Magnetic moments of Lu2Fe2O5 (Pbam)

The starting structure is that of Pr2Cu2O5 (Pbam), with Cu replaced by Fe, and Pr replaced by Lu.

VASP relaxed the atoms and the lattice in PBE+U, with PBE PAW potentials (O, Fe_pv, Lu_3), a 520 eV cutoff, Gaussian smearing of 0.05 eV, U = 5.3 eV on Fe d and 4×3×6 k-points along the computed cell's own vectors. r2SCAN was run once at that geometry, with no U, from the same starting spins. The spins are collinear and spin–orbit coupling is left out, so no moment has an orbital part. An atom's moment is the part within a sphere round it, so the atoms' moments needn't add up to the cell's. In a test, such moments on V to Ni lay typically 0.2 to 0.4 μB from measured ordered moments. In a test, a search of spin orders like the one below ended with antiparallel spins for three in four known antiferromagnets, and with parallel ones for seven in eight ferromagnets.

Computing times, on virtual CPUs of a shared Intel Xeon server
Method | k-points | Work | Runs | Total CPU time
PBE+U (VASP) | 4×3×6 | 1 cell of 18 atoms, relaxed | 7 | 2.1 h
r2SCAN (VASP) | 4×3×6 | 1 cell of 18 atoms, fixed geometry | 1 | 33 min
A total includes any relaxation, mostly from another method's geometry, and further runs for band edges, spin states, other properties or references, whose cells and meshes can differ.

A machine-learned potential finds that the relaxed structure, once disturbed, distorts and gains about 127 meV per atom or more. The atoms moved far, or the cell changed much in shape, as it relaxed. So its bonds may not be those of the starting structure. With the Lu_3 pseudopotential, Lu's bonds to O and F come out up to about 1% shorter than in all-electron runs with the same functional, and volumes up to 4% smaller. The PBE+U formation energy is against the pure elements, each relaxed by the same method but with no U on Fe. It includes the fitted corrections of Wang et al. (2021) that the Materials Project uses: −0.687 eV for each O and −2.256 eV for each Fe. In a test on known compounds, such values lay typically 0.05 eV per atom from measured enthalpies, and over 0.18 in one case of ten. It doesn't show whether the crystal is stable against other compounds.

The crystal is orthorhombic (Pbam). Its 18-atom cell in fractional coordinates:
a, b, c = 5.988, 8.981, 3.958 Å; α, β, γ = 90°, 90°, 90°
O 0.7147 0.3653 0.5
O 0.2853 0.6347 0.5
O 0.2147 0.1347 0.5
O 0.7853 0.8653 0.5
O 0.1285 0.3522 0
O 0.8715 0.6478 0
O 0.6285 0.1478 0
O 0.3715 0.8522 0
O 0.5 0.5 0
O 0 0 0
Fe 0.7989 0.3882 0
Fe 0.2011 0.6118 0
Fe 0.2989 0.1118 0
Fe 0.7011 0.8882 0
Lu 0.8276 0.127 0.5
Lu 0.1724 0.873 0.5
Lu 0.3276 0.373 0.5
Lu 0.6724 0.627 0.5

Spin moments in μB, in the same order of atoms:
PBE+U: 0.05 −0.05 −0.05 0.05 −0.01 0.01 0.01 −0.01 0.00 0.00 3.69 −3.69 −3.69 3.69 −0.03 0.03 0.03 −0.03
r2SCAN: 0.08 −0.08 −0.08 0.08 0.00 0.00 0.00 0.00 0.00 0.00 3.54 −3.54 −3.54 3.54 −0.05 0.05 0.05 −0.05

Property | Method and value
Net spin moment of the 18-atom cell | PBE+U gives 0.00 μB, r2SCAN gives 0.01 μB
Formation energy | PBE+U gives −2.694 eV/atom
Volume | PBE+U gives 11.83 Å³ per atom

In PBE+U the state given has antiparallel spins that cancel, and a gap at the computed k-points. Its spins started with sizes of 5 μB on Fe. The crystal was first relaxed from a start with parallel spins, and two other patterns of signs were then tried at that geometry. The lower lay 30 meV per atom of Fe below the first state, so it was relaxed in its turn and is the one given. The first had parallel spins, with a net moment of 16.00 μB for this cell. An order that wasn't tried may lie lower. The relaxation kept the symmetry of the atoms and their starting spins. Any distortions of under 0.02 Å were then averaged out.